Relaxed structures: HfW2

A uniaxial stress strained HfW2 along [111]. Positive strain is tensile. The atoms and the rest of the lattice relaxed, so that the only stress is the imposed one.

HfW2 (Fd-3m), -1% uniaxial strain along [111], relaxed in PBEsol (our DFT code):
{"group": "R-3m", "cell": {"a": 5.349, "c": 12.932}, "sites": [["Hf", "6c", 0, 0, 0.125], ["W", "3b", 0, 0, 0.5], ["W", "9e", 0, 0.5, 0]]}

HfW2 (Fd-3m), -1% uniaxial strain along [111], relaxed in PBE (Quantum ESPRESSO):
{"group": "R-3m", "cell": {"a": 5.403, "c": 13.063}, "sites": [["Hf", "6c", 0, 0, 0.125], ["W", "3b", 0, 0, 0.5], ["W", "9e", 0, 0.5, 0]]}

HfW2 (Fd-3m), -0.5% uniaxial strain along [111], relaxed in PBEsol (our DFT code):
{"group": "R-3m", "cell": {"a": 5.341, "c": 12.997}, "sites": [["Hf", "6c", 0, 0, 0.125], ["W", "3b", 0, 0, 0.5], ["W", "9e", 0, 0.5, 0]]}

HfW2 (Fd-3m), -0.5% uniaxial strain along [111], relaxed in PBE (Quantum ESPRESSO):
{"group": "R-3m", "cell": {"a": 5.395, "c": 13.129}, "sites": [["Hf", "6c", 0, 0, 0.125], ["W", "3b", 0, 0, 0.5], ["W", "9e", 0, 0.5, 0]]}

HfW2 (Fd-3m), +0.5% uniaxial strain along [111], relaxed in PBEsol (our DFT code):
{"group": "R-3m", "cell": {"a": 5.325, "c": 13.128}, "sites": [["Hf", "6c", 0, 0, 0.125], ["W", "3b", 0, 0, 0.5], ["W", "9e", 0, 0.5, 0]]}

HfW2 (Fd-3m), +0.5% uniaxial strain along [111], relaxed in PBE (Quantum ESPRESSO):
{"group": "R-3m", "cell": {"a": 5.379, "c": 13.261}, "sites": [["Hf", "6c", 0, 0, 0.125], ["W", "3b", 0, 0, 0.5], ["W", "9e", 0, 0.5, 0]]}

HfW2 (Fd-3m), +1% uniaxial strain along [111], relaxed in PBEsol (our DFT code):
{"group": "R-3m", "cell": {"a": 5.317, "c": 13.193}, "sites": [["Hf", "6c", 0, 0, 0.375], ["W", "3a", 0, 0, 0], ["W", "9d", 0, 0.5, 0.5]]}

HfW2 (Fd-3m), +1% uniaxial strain along [111], relaxed in r2SCAN (our DFT code):
{"group": "R-3m", "cell": {"a": 5.349, "c": 13.271}, "sites": [["Hf", "6c", 0, 0, 0.125], ["W", "3b", 0, 0, 0.5], ["W", "9e", 0, 0.5, 0]]}

HfW2 (Fd-3m), +1% uniaxial strain along [111], other dimensions held, relaxed in PBEsol (our DFT code):
{"group": "R-3m", "cell": {"a": 5.333, "c": 13.193}, "sites": [["Hf", "6c", 0, 0, 0.375], ["W", "3a", 0, 0, 0], ["W", "9d", 0, 0.5, 0.5]]}

HfW2 (Fd-3m), +1% uniaxial strain along [111], other dimensions held, relaxed in PBE (Quantum ESPRESSO):
{"group": "R-3m", "cell": {"a": 5.387, "c": 13.327}, "sites": [["Hf", "6c", 0, 0, 0.125], ["W", "3b", 0, 0, 0.5], ["W", "9e", 0, 0.5, 0]]}
